Computed properties of Pd6Si2Ge (P-62c)

This crystal was built from Pd2Ge (P-62m) by replacing 66.7% of the Ge by Si in an ordered pattern, then rearranging the Si and Ge atoms into a pattern of space group P-62c.

The geometry is from PBEsol (VASP, 500 eV cutoff) under symmetry constraints. Values from the machine-learned potential SevenNet-0 follow a separate relaxation.

Computing times, on virtual CPUs of a shared server
Method | k-points | One run
PBEsol (VASP) | 6×6×5 | 2.1 min on 4 CPUs
revTPSS (VASP) | 6×6×5 | 3.5 min on 6 CPUs
SevenNet-0 | n/a | under 1 s on 1 CPU
One run is the wall time to compute the 18-atom cell from scratch, at fixed geometry with those k-points, plus any analysis of its bands, orbitals and charges, which differs between methods.

The density of states is a broadened average over interpolated bands, and can be 20% or more from the value at the Fermi level itself. The k-mesh alone can make changes of about 3% in the density of states, so its trend here is hardly resolved.

Method | Formation energy (eV/atom) | Volume per atom (Å³) | Bulk modulus (GPa) | Density of states within 0.4 eV of E_F (states/eV per atom)
PBEsol | −0.707 | 14.15 | n/a | 0.21
SevenNet-0 | −0.635 | 14.93 | 162 | n/a

It has no band gap in PBEsol, and the states at the Fermi level are mainly Pd d and Pd p.

At 0 K, SevenNet-0 finds no imaginary vibration in a supercell of 72 atoms. In PBEsol another ordering, of space group P-6, lies 5 meV/atom lower.

The crystal is hexagonal (P-62c). Its primitive cell in POSCAR format:
Pd6Si2Ge
1.0
-3.2661 5.657 0
-3.2661 -5.657 0
0 0 6.8913
Si Ge Pd
4 2 12
Direct
0.6667 0.3333 0
0.3333 0.6667 0.5
0 0 0.25
0 0 0.75
0.6667 0.3333 0.5
0.3333 0.6667 0
0.6077 0 0.25
0.6077 0 0.75
0.3923 0.3923 0.25
0.3923 0.3923 0.75
0 0.6077 0.25
0 0.6077 0.75
0.9928 0.2588 0
0.0072 0.266 0.5
0.7412 0.734 0
0.734 0.7412 0.5
0.266 0.0072 0
0.2588 0.9928 0.5